Crystal record: MnNbI6 (P-31m)

MnNbI6 was built from MnNbBr6 (P-31m; itself made from MoBr3 by substitution) by replacing Br by I.

We optimised the atoms and lattice with plane-wave rev-vdW-DF2 in VASP, keeping the symmetry. We then ran r2SCAN+rVV10 (VASP) on the result.

Computing times, on virtual CPUs of a shared server
Method | k-points | One run
rev-vdW-DF2 (VASP) | 7×7×6 | 4.2 min on 16 CPUs
r2SCAN+rVV10 (VASP) | 7×7×6 | 9.6 min on 8 CPUs
One run is the wall time to compute the 8-atom cell from scratch, at fixed geometry with those k-points, plus any analysis of its bands, orbitals and charges, which differs between methods.

Spin-orbit coupling is left out of the properties listed below, though the crystal holds I. The formation energy's elemental references include the I2 molecule and antiferromagnetic fcc Mn. The spins were started parallel, and another order may lie lower.

The crystal is trigonal (P-31m). Its primitive cell in fractional coordinates:
a, b, c = 7.076, 7.076, 6.458 Å; α, β, γ = 90°, 90°, 120°
Mn 0 0 0.5
I 0.3259 0.3259 0.7541
I 0.6741 0 0.7541
I 0.6741 0.6741 0.2459
I 0.3259 0 0.2459
I 0 0.3259 0.2459
I 0 0.6741 0.7541
Nb 0 0 0

Method | Band gap (eV) | Formation energy (eV/atom) | Spin moment per atom (μB) | Volume per atom (Å³)
rev-vdW-DF2 | 0.00 | −0.757 | 0.50 | 35.00
r2SCAN+rVV10 | 0.11 | n/a | 0.50 | n/a

It has no band gap in rev-vdW-DF2.